Orthorhombic HRhTe2 from first principles

HRhTe2 was derived from HRhS2 (Pmn21) by replacing S by Te.

Structure relaxed by r2SCAN+D3(BJ) in our DFT code. Relaxed separately: the hybrid HSE06+D3(BJ) (our DFT code), rVV10 (our DFT code) and LDA (VASP).

Computing times, on virtual CPUs of a shared AMD EPYC server
Method | k-points | One run
r2SCAN+D3(BJ) (our DFT code) | 8×4×6 | 92 s on 1 CPU
r2SCAN+D3(BJ) (VASP) | 8×4×6 | not given
rVV10 (our DFT code) | 8×4×6 | 55 s on 1 CPU
LDA (VASP) | 8×4×6 | not given
r2SCAN (our DFT code) | 8×4×6 | 68 s on 1 CPU
mTASK (VASP) | 8×4×6 | not given
HSE12 (VASP) | 5×2×4 | not given
HSE06+D3(BJ) (our DFT code) | 8×4×6 | 2.2 min on 4 CPUs
PBEsol+DMFT (w2dynamics) | 10×8×4 | not given
One run is the wall time to compute the 8-atom cell from scratch, at fixed geometry with those k-points, plus any analysis of its bands, orbitals and charges, which differs between methods. DMFT's k-points and times are for primitive cells, which can have fewer atoms, and one run covers its bands and all the iterations of its loop.

HSE06+D3(BJ) (our DFT code): In tests on layered crystals, this functional made a layer's own lattice about 1% too small, and put the layers about 3% too close. HSE06+D3(BJ) tends to make a metal's bands too wide and its moments too large, so a GGA is often nearer to measurement. The density of states is a broadened average over interpolated bands, and can be 20% or more from the value at the Fermi level itself.

The crystal is orthorhombic (Pmn21). Its primitive cell in extended XYZ format, in Å:
8
Lattice="0 3.9559 0 0 0 8.5519 5.2044 0 0" pbc="T T T"
H 4.259 0 5.382
H 1.657 1.978 3.17
Te 2.422 0 0.588
Te 5.024 1.978 7.964
Te 2.596 0 5.595
Te 5.198 1.978 2.957
Rh 5.063 0 1.188
Rh 2.461 1.978 7.364

Property | r2SCAN+D3(BJ) | HSE06+D3(BJ) | rVV10 | LDA
Formation energy (eV/atom) | −0.176 | −0.265 | −0.087 | −0.165
Volume per atom (Å³) | 22.01 | 20.09 | 22.96 | 20.67
Bulk modulus (GPa) | n/a | 39 | 30 | n/a
Density of states at E_F (states/eV per atom) | 0.24 | 0.08 | 0.35 | 0.30
Shear modulus (GPa) | n/a | 31 | 18 | n/a
Highest phonon at Γ (cm⁻¹) | 2004 | 2033 | 1876 | n/a

It has no band gap in r2SCAN+D3(BJ), and the states at the Fermi level are mainly Te p and Rh d. It has none in HSE06+D3(BJ) either. Dynamical mean-field theory (PBEsol+DMFT in w2dynamics; U = 4.5 eV and J = 0.67 eV on Rh d; a static U of 2 eV on Te p) describes the paramagnet at 600 K. Such results depend on U and J, and some true Mott insulators stay metals. The paramagnet is a Fermi liquid. It has a mass enhancement of 1.0 and no large unscreened d moment.

At 0 K, r2SCAN+D3(BJ) finds no imaginary vibration at the zone centre.